Relaxed structures: Ti2CrMoAl12

A uniaxial stress strained Ti2CrMoAl12 along [100]. Positive strain is tensile. The atoms and the rest of the lattice relaxed, so that the only stress is the imposed one.

Ti2CrMoAl12 (P4/mmm), +0.75% uniaxial strain along [100], spin-polarized, relaxed in PBEsol (GPAW):
{"group": "Pmmm", "cell": {"a": 3.776, "b": 3.818, "c": 16.703}, "sites": [["Al", "1f", 0.5, 0.5, 0], ["Al", "1h", 0.5, 0.5, 0.5], ["Al", "2q", 0, 0, 0.2547], ["Al", "2r", 0, 0.5, 0.1271], ["Al", "2r", 0, 0.5, 0.3801], ["Al", "2s", 0.5, 0, 0.1269], ["Al", "2s", 0.5, 0, 0.3804], ["Cr", "1c", 0, 0, 0.5], ["Mo", "1a", 0, 0, 0], ["Ti", "2t", 0.5, 0.5, 0.252]]}

Ti2CrMoAl12 (P4/mmm), +1.5% uniaxial strain along [100], spin-polarized, relaxed in PBEsol (GPAW):
{"group": "Pmmm", "cell": {"a": 3.763, "b": 3.847, "c": 16.693}, "sites": [["Al", "1f", 0.5, 0.5, 0], ["Al", "1h", 0.5, 0.5, 0.5], ["Al", "2q", 0, 0, 0.2546], ["Al", "2r", 0, 0.5, 0.1271], ["Al", "2r", 0, 0.5, 0.3799], ["Al", "2s", 0.5, 0, 0.1267], ["Al", "2s", 0.5, 0, 0.3806], ["Cr", "1c", 0, 0, 0.5], ["Mo", "1a", 0, 0, 0], ["Ti", "2t", 0.5, 0.5, 0.252]]}

Ti2CrMoAl12 (P4/mmm), +2.25% uniaxial strain along [100], spin-polarized, relaxed in PBEsol (GPAW):
{"group": "Pmmm", "cell": {"a": 3.749, "b": 3.875, "c": 16.685}, "sites": [["Al", "1f", 0.5, 0.5, 0], ["Al", "1h", 0.5, 0.5, 0.5], ["Al", "2q", 0, 0, 0.2545], ["Al", "2r", 0, 0.5, 0.1271], ["Al", "2r", 0, 0.5, 0.3797], ["Al", "2s", 0.5, 0, 0.1265], ["Al", "2s", 0.5, 0, 0.3807], ["Cr", "1c", 0, 0, 0.5], ["Mo", "1a", 0, 0, 0], ["Ti", "2t", 0.5, 0.5, 0.252]]}

Ti2CrMoAl12 (P4/mmm), +2.25% uniaxial strain along [100], other dimensions held, spin-polarized, relaxed in PBEsol (GPAW):
{"group": "Pmmm", "cell": {"a": 3.79, "b": 3.875, "c": 16.715}, "sites": [["Al", "1f", 0.5, 0.5, 0], ["Al", "1h", 0.5, 0.5, 0.5], ["Al", "2q", 0, 0, 0.2546], ["Al", "2r", 0, 0.5, 0.127], ["Al", "2r", 0, 0.5, 0.3798], ["Al", "2s", 0.5, 0, 0.1266], ["Al", "2s", 0.5, 0, 0.3805], ["Cr", "1c", 0, 0, 0.5], ["Mo", "1a", 0, 0, 0], ["Ti", "2t", 0.5, 0.5, 0.252]]}
